Relaxed structures: PbSnSeTe

The amount of Bi in PbSnSeTe was varied, by putting it in place of one Pb atom in cells of 28 and 16 atoms. In each cell the atoms and the lattice relaxed.

PbSnSeTe (R3m), relaxed in PBE (CP2K):
{"group": "R3m", "cell": {"a": 4.471, "c": 22.032}, "sites": [["Pb", "3a", 0, 0, 0.0025], ["Se", "3a", 0, 0, 0.7554], ["Sn", "3a", 0, 0, 0.4921], ["Te", "3a", 0, 0, 0.25]]}

Bi substituting for Pb in PbSnSeTe (R3m), 14.3% Bi, relaxed in PBEsol (VASP):
{"group": "R3", "cell": {"a": 11.601, "c": 21.584}, "sites": [["Bi", "3a", 0, 0, 0.9965], ["Pb", "9b", 0.0461, 0.8096, 0.6613], ["Pb", "9b", 0.1432, 0.4299, 0.9942], ["Se", "3a", 0, 0, 0.2461], ["Se", "9b", 0.0425, 0.8146, 0.9153], ["Se", "9b", 0.1427, 0.4274, 0.2464], ["Sn", "3a", 0, 0, 0.5057], ["Sn", "9b", 0.0498, 0.8104, 0.1727], ["Sn", "9b", 0.1451, 0.4285, 0.5062], ["Te", "3a", 0, 0, 0.7527], ["Te", "9b", 0.0487, 0.8099, 0.4189], ["Te", "9b", 0.1455, 0.4341, 0.7514]]}

Bi substituting for Pb in PbSnSeTe (R3m), 14.3% Bi, relaxed in PBE (CP2K):
{"group": "R3", "cell": {"a": 11.742, "c": 22.705}, "sites": [["Bi", "3a", 0, 0, 0.9996], ["Pb", "9b", 0.046, 0.8092, 0.6673], ["Pb", "9b", 0.1445, 0.4296, 0.0002], ["Se", "3a", 0, 0, 0.2414], ["Se", "9b", 0.0428, 0.8138, 0.9098], ["Se", "9b", 0.1437, 0.428, 0.2419], ["Sn", "3a", 0, 0, 0.5101], ["Sn", "9b", 0.0499, 0.8108, 0.1769], ["Sn", "9b", 0.1438, 0.4292, 0.5103], ["Te", "3a", 0, 0, 0.748], ["Te", "9b", 0.0493, 0.8105, 0.414], ["Te", "9b", 0.146, 0.4347, 0.7466]]}

Bi substituting for Pb in PbSnSeTe (R3m), 25% Bi, relaxed in PBEsol (VASP):
{"group": "R3m", "cell": {"a": 8.796, "c": 21.251}, "sites": [["Bi", "3a", 0, 0, 0.9963], ["Pb", "9b", 0.0003, 0.5002, 0.9941], ["Se", "3a", 0, 0, 0.2463], ["Se", "9b", 0.1686, 0.3372, 0.5809], ["Sn", "3a", 0, 0, 0.5071], ["Sn", "9b", 0.0012, 0.5006, 0.506], ["Te", "3a", 0, 0, 0.752], ["Te", "9b", 0.001, 0.5005, 0.7518]]}

Bi substituting for Pb in PbSnSeTe (R3m), 25% Bi, relaxed in PBE (CP2K):
{"group": "R3m", "cell": {"a": 8.957, "c": 21.872}, "sites": [["Bi", "3a", 0, 0, 0.9976], ["Pb", "9b", 0.0001, 0.5, 0.996], ["Se", "3a", 0, 0, 0.2455], ["Se", "9b", 0.1678, 0.3356, 0.5797], ["Sn", "3a", 0, 0, 0.5077], ["Sn", "9b", 0.0014, 0.5007, 0.5073], ["Te", "3a", 0, 0, 0.7505], ["Te", "9b", 0.0016, 0.5008, 0.7499]]}
